Relaxed structures: W4S7Se

One point defect at a time was put into W4S7Se: S vacancy (site 1 of 7); Se-on-S antisite (site 5 of 7). The perfect cell has 24 atoms. Its lattice was held, and the atoms relaxed.

A neutral S vacancy (site 1 of 7) in W4S7Se (Pm), 24-atom cell, relaxed in PBE+D3(BJ) (VASP):
23
Lattice="-5.4866 3.1689 -0.0008 5.4866 3.1689 0.0008 -0.0019 -3.1689 -12.2357" pbc="T T T"
Se -4.575 -0.001 -10.856
Se 0.911 0.001 -10.855
S -1.831 -1.584 -10.687
S -1.83 1.584 -10.688
W -0.93 0 -9.117
W -3.647 1.584 -9.119
W 1.839 1.584 -9.115
W -0.93 3.169 -9.117
S 0.911 -0.002 -7.565
S 0.911 3.171 -7.565
S -1.833 1.584 -7.539
S 3.658 1.584 -7.539
S -0.917 -0.008 -4.652
S 1.838 1.584 -4.65
S -0.917 3.177 -4.652
W 0.938 -0.041 -3.087
W -1.875 1.584 -3.091
W 3.66 1.584 -3.09
W 0.938 3.21 -3.087
S 1.8 1.584 -1.536
S -0.901 3.14 -1.534
S 4.585 3.198 -1.533
S 1.833 4.753 -1.505

A neutral Se-on-S antisite (site 5 of 7) in W4S7Se (Pm), 24-atom cell, relaxed in PBE+D3(BJ) (VASP):
24
Lattice="-5.4866 3.1689 -0.0008 5.4866 3.1689 0.0008 -0.0019 -3.1689 -12.2357" pbc="T T T"
Se -4.574 0 -10.843
Se 0.913 0 -10.842
Se -1.83 1.584 -10.842
S -1.83 -1.584 -10.675
W -0.923 -0.012 -9.105
W -3.66 1.584 -9.103
W 1.841 1.584 -9.105
W -0.923 3.181 -9.105
S 0.911 0.002 -7.55
S -1.828 1.584 -7.551
S 0.911 3.167 -7.55
S 3.656 1.584 -7.524
S -0.914 0 -4.656
S -3.659 1.584 -4.657
S 1.829 1.584 -4.654
S -0.914 3.169 -4.656
W 0.914 -0.001 -3.085
W -1.829 1.584 -3.088
W 3.659 1.584 -3.085
W 0.914 3.17 -3.085
S 1.829 1.584 -1.519
S -0.917 3.166 -1.516
S 4.57 3.172 -1.516
S 1.832 4.753 -1.516
